Relaxed structures: BAs

One point defect at a time was put into a sheet of BAs: B vacancy; As-on-B antisite; As vacancy. The perfect cell has 32 atoms. Its lattice was held, and the atoms relaxed.

A neutral B vacancy in a sheet of BAs, 32-atom cell, spin-polarized, relaxed in r2SCAN (VASP):
31
Lattice="13.4744 0 0 -6.7372 11.6692 0 0 0 13.0482" pbc="T T F"
As 1.601 1.021 6.524
As 5.047 0.97 6.524
As 8.427 0.97 6.524
As 11.873 1.021 6.524
B 3.341 1.915 6.524
B 6.737 1.939 6.524
B 10.134 1.915 6.524
As 0 3.793 6.524
As 3.353 3.881 6.524
As 6.737 3.888 6.524
As 10.121 3.881 6.524
B -1.645 4.853 6.524
B 1.645 4.853 6.524
B 5.041 4.856 6.524
B 8.433 4.856 6.524
As -1.679 6.804 6.524
As 1.679 6.804 6.524
As 5.052 6.808 6.524
As 8.423 6.808 6.524
B -3.363 7.783 6.524
B 0 7.782 6.524
B 3.363 7.783 6.524
B 6.737 7.793 6.524
As -3.369 9.731 6.524
As 0 9.724 6.524
As 3.369 9.731 6.524
As 6.737 9.742 6.524
B -5.041 10.736 6.524
B -1.683 10.696 6.524
B 1.683 10.696 6.524
B 5.041 10.736 6.524

A neutral B vacancy in a sheet of BAs, 32-atom cell, spin-polarized, relaxed in PBEsol (GPAW) (doubtful):
31
Lattice="13.479 0 0 -6.7395 11.6732 0 0 0 13.0482" pbc="T T F"
As 1.58 1.033 6.524
As 5.04 0.972 6.524
As 8.439 0.972 6.524
As 11.899 1.033 6.524
B 3.333 1.918 6.524
B 6.74 1.941 6.524
B 10.146 1.918 6.524
As 0 3.77 6.524
As 3.358 3.884 6.524
As 6.739 3.885 6.524
As 10.121 3.884 6.524
B -1.643 4.845 6.524
B 1.643 4.845 6.524
B 5.039 4.855 6.524
B 8.44 4.855 6.524
As -1.677 6.798 6.524
As 1.677 6.798 6.524
As 5.049 6.812 6.524
As 8.43 6.812 6.524
B -3.366 7.784 6.524
B 0 7.779 6.524
B 3.366 7.784 6.524
B 6.74 7.8 6.524
As -3.376 9.74 6.524
As 0 9.728 6.524
As 3.376 9.74 6.524
As 6.74 9.742 6.524
B -5.05 10.746 6.524
B -1.687 10.702 6.524
B 1.687 10.702 6.524
B 5.05 10.746 6.524

A neutral As-on-B antisite in a sheet of BAs, 32-atom cell, relaxed in r2SCAN (VASP):
32
Lattice="13.4744 0 0 -6.7372 11.6692 0 0 0 13.0482" pbc="T T F"
As -0.014 1.949 5.79
As 6.724 3.893 6.289
B 5.026 4.859 6.342
B 8.422 4.859 6.342
As 5.038 6.813 6.289
As 8.409 6.813 6.289
B 6.724 7.8 6.342
As 3.329 3.88 6.398
As 10.118 3.88 6.4
As 6.724 9.759 6.4
As 5.039 0.985 6.544
As 8.408 0.985 6.546
B 6.724 1.955 6.451
As -1.704 6.808 6.544
As 1.677 6.808 6.544
B -3.386 7.782 6.451
B 3.359 7.782 6.451
As -3.389 9.726 6.544
As 3.362 9.726 6.546
B 3.345 1.927 6.608
B 10.102 1.927 6.61
B -1.674 4.87 6.609
B 1.647 4.87 6.608
B -0.014 7.782 6.597
As -0.014 9.729 6.585
B -5.052 10.721 6.609
B -1.7 10.703 6.597
B 1.673 10.703 6.598
B 5.025 10.721 6.61
As 1.705 0.958 7.194
As 11.743 0.958 7.196
As -0.013 3.934 7.194

A neutral As-on-B antisite in a sheet of BAs, 32-atom cell, relaxed in PBEsol (GPAW):
32
Lattice="13.479 0 0 -6.7395 11.6732 0 0 0 13.0482" pbc="T T F"
As -0.014 1.95 5.733
As 6.726 3.894 6.302
B 5.027 4.861 6.344
B 8.425 4.861 6.344
As 5.04 6.815 6.302
As 8.412 6.815 6.302
B 6.726 7.803 6.344
As 3.333 3.882 6.418
As 10.119 3.882 6.418
As 6.726 9.76 6.418
B 6.726 1.955 6.455
B -3.387 7.785 6.455
B 3.36 7.785 6.455
As 5.038 0.986 6.551
As 8.414 0.986 6.55
B 3.341 1.927 6.601
B 10.111 1.927 6.601
B -1.671 4.867 6.601
B 1.644 4.867 6.601
As -1.704 6.807 6.55
As 1.677 6.807 6.551
B -0.014 7.784 6.601
As -3.392 9.731 6.55
As -0.013 9.733 6.592
As 3.365 9.731 6.55
B -5.056 10.73 6.601
B -1.701 10.707 6.601
B 1.674 10.707 6.601
B 5.029 10.73 6.601
As 1.688 0.968 7.175
As 11.764 0.968 7.175
As -0.014 3.915 7.175

A neutral As vacancy in a sheet of BAs, 32-atom cell, spin-polarized, relaxed in r2SCAN (VASP):
31
Lattice="13.4744 0 0 -6.7372 11.6692 0 0 0 13.0482" pbc="T T F"
As 11.825 0.873 6.523
As 5.127 1.027 6.544
As 8.467 0.96 6.525
B 0.276 1.333 6.518
B 10.171 1.92 6.523
B 3.51 2.03 6.543
B 6.82 1.986 6.532
As 0.138 3.53 6.515
As 3.45 3.931 6.541
As 6.812 3.936 6.532
As 10.168 3.868 6.52
B -1.564 4.729 6.518
B 1.683 4.753 6.525
B 5.127 4.918 6.53
B 8.497 4.91 6.523
As 1.621 6.713 6.523
As -1.718 6.791 6.515
As 5.062 6.858 6.522
As 8.431 6.878 6.521
B 3.304 7.702 6.523
B -0.045 7.756 6.518
B 6.745 7.854 6.522
B -3.426 7.955 6.518
As -0.116 9.721 6.52
As 3.237 9.652 6.521
As 6.666 9.811 6.52
As -3.614 10.028 6.515
B 4.892 10.608 6.522
B 1.582 10.684 6.524
B -1.782 10.755 6.525
B -5.45 11.25 6.518

A neutral As vacancy in a sheet of BAs, 32-atom cell, spin-polarized, relaxed in PBEsol (GPAW):
31
Lattice="13.479 0 0 -6.7395 11.6732 0 0 0 13.0482" pbc="T T F"
As 11.842 0.875 6.534
As 5.121 1.028 6.537
As 8.472 0.961 6.527
B 0.304 1.314 6.516
B 10.181 1.919 6.526
B 6.82 1.988 6.53
As 0.138 3.516 6.511
As 3.448 3.926 6.534
As 6.816 3.939 6.532
As 10.176 3.87 6.519
B -1.556 4.728 6.515
B 1.68 4.751 6.522
B 5.128 4.918 6.528
B 8.504 4.913 6.522
As 1.618 6.711 6.519
As -1.722 6.792 6.516
As 5.065 6.862 6.524
As 8.436 6.883 6.516
B 3.303 7.703 6.524
B -0.047 7.759 6.517
B 6.749 7.863 6.523
B -3.426 7.966 6.515
As -0.122 9.724 6.522
As 3.237 9.654 6.522
As 6.676 9.823 6.53
As -3.628 10.04 6.512
B 4.895 10.612 6.53
B 1.58 10.688 6.526
B -1.788 10.757 6.524
B -5.452 11.284 6.516
B 3.485 2.016 6.551
